Relaxed structures: FePt4

Films of FePt4 with (100) faces were cut to different thicknesses. Each has the bulk's composition, and bare surfaces. Indices refer to the conventional cell of the ordered crystal (I4/m). On the cubic axes of the simpler crystal in which Fe and Pt aren't told apart, (100) is of the type {310}. The in-plane lattice was held at the bulk's, and all atoms relaxed.

The (100) surface of FePt4 (I4/m), 6.1 Å film, spin-polarized, relaxed in r2SCAN:
10
Lattice="6.1543 0 0 0 3.9197 0 0 0 18.5381" pbc="T T F"
Pt 0.637 1.96 6.677
Pt 4.862 0 7.148
Fe 3.119 1.96 7.72
Pt 1.274 0 8.327
Pt 5.547 1.96 9.038
Pt 3.685 0 9.5
Pt 1.804 1.96 10.211
Fe 6.112 0 10.818
Pt 4.37 1.96 11.391
Pt 2.44 0 11.861

The (100) surface of FePt4 (I4/m), 6.1 Å film, spin-polarized, relaxed in PBEsol:
10
Lattice="6.1164 0 0 0 3.8672 0 0 0 18.5381" pbc="T T F"
Pt 0.612 1.934 6.67
Pt 4.85 0 7.164
Fe 3.082 1.934 7.764
Pt 1.277 0 8.315
Pt 5.512 1.934 9.037
Pt 3.663 0 9.501
Pt 1.782 1.934 10.223
Fe 6.093 0 10.774
Pt 4.324 1.934 11.374
Pt 2.447 0 11.868

The (100) surface of FePt4 (I4/m), 9.2 Å film, spin-polarized, relaxed in r2SCAN:
15
Lattice="6.1543 0 0 0 3.9197 0 0 0 21.5963" pbc="T T F"
Pt 0.602 1.96 6.66
Pt 4.839 0 7.174
Fe 3.123 1.96 7.677
Pt 1.306 0 8.273
Pt 5.513 1.96 9.037
Pt 3.699 0 9.584
Pt 1.845 1.96 10.112
Fe 0 0 10.798
Pt 4.31 1.96 11.484
Pt 2.456 0 12.013
Pt 0.641 1.96 12.559
Pt 4.848 0 13.324
Fe 3.031 1.96 13.92
Pt 1.315 0 14.422
Pt 5.552 1.96 14.937

The (100) surface of FePt4 (I4/m), 9.2 Å film, spin-polarized, relaxed in PBEsol:
15
Lattice="6.1164 0 0 0 3.8672 0 0 0 21.5963" pbc="T T F"
Pt 0.564 1.934 6.663
Pt 4.829 0 7.185
Fe 3.087 1.934 7.75
Pt 1.295 0 8.272
Pt 5.483 1.934 9.043
Pt 3.668 0 9.564
Pt 1.82 1.934 10.132
Fe 0 0 10.798
Pt 4.297 1.934 11.464
Pt 2.449 0 12.032
Pt 0.634 1.934 12.553
Pt 4.821 0 13.325
Fe 3.029 1.934 13.846
Pt 1.287 0 14.411
Pt 5.552 1.934 14.934

The (100) surface of FePt4 (I4/m), 12.2 Å film, spin-polarized, relaxed in r2SCAN:
20
Lattice="6.1543 0 0 0 3.9197 0 0 0 24.6545" pbc="T T F"
Pt 0.592 1.96 6.65
Pt 4.845 0 7.165
Fe 3.111 1.96 7.673
Pt 1.309 0 8.26
Pt 5.512 1.96 9.03
Pt 3.687 0 9.567
Pt 1.832 1.96 10.122
Fe 0.004 0 10.759
Pt 4.302 1.96 11.452
Pt 2.425 0 12.032
Pt 0.652 1.96 12.623
Pt 4.93 0 13.202
Fe 3.073 1.96 13.895
Pt 1.245 0 14.532
Pt 5.544 1.96 15.088
Pt 3.72 0 15.624
Pt 1.768 1.96 16.395
Fe 6.121 0 16.981
Pt 4.386 1.96 17.49
Pt 2.486 0 18.004

The (100) surface of FePt4 (I4/m), 12.2 Å film, spin-polarized, relaxed in PBEsol:
20
Lattice="6.1164 0 0 0 3.8672 0 0 0 24.6545" pbc="T T F"
Pt 0.567 1.934 6.667
Pt 4.827 0 7.186
Fe 3.074 1.934 7.751
Pt 1.292 0 8.272
Pt 5.477 1.934 9.043
Pt 3.658 0 9.565
Pt 1.806 1.934 10.14
Fe 0.004 0 10.787
Pt 4.281 1.934 11.448
Pt 2.417 0 12.043
Pt 0.641 1.934 12.611
Pt 4.894 0 13.207
Fe 3.054 1.934 13.867
Pt 1.252 0 14.515
Pt 5.517 1.934 15.09
Pt 3.698 0 15.612
Pt 1.766 1.934 16.382
Fe 6.1 0 16.904
Pt 4.348 1.934 17.468
Pt 2.492 0 17.988
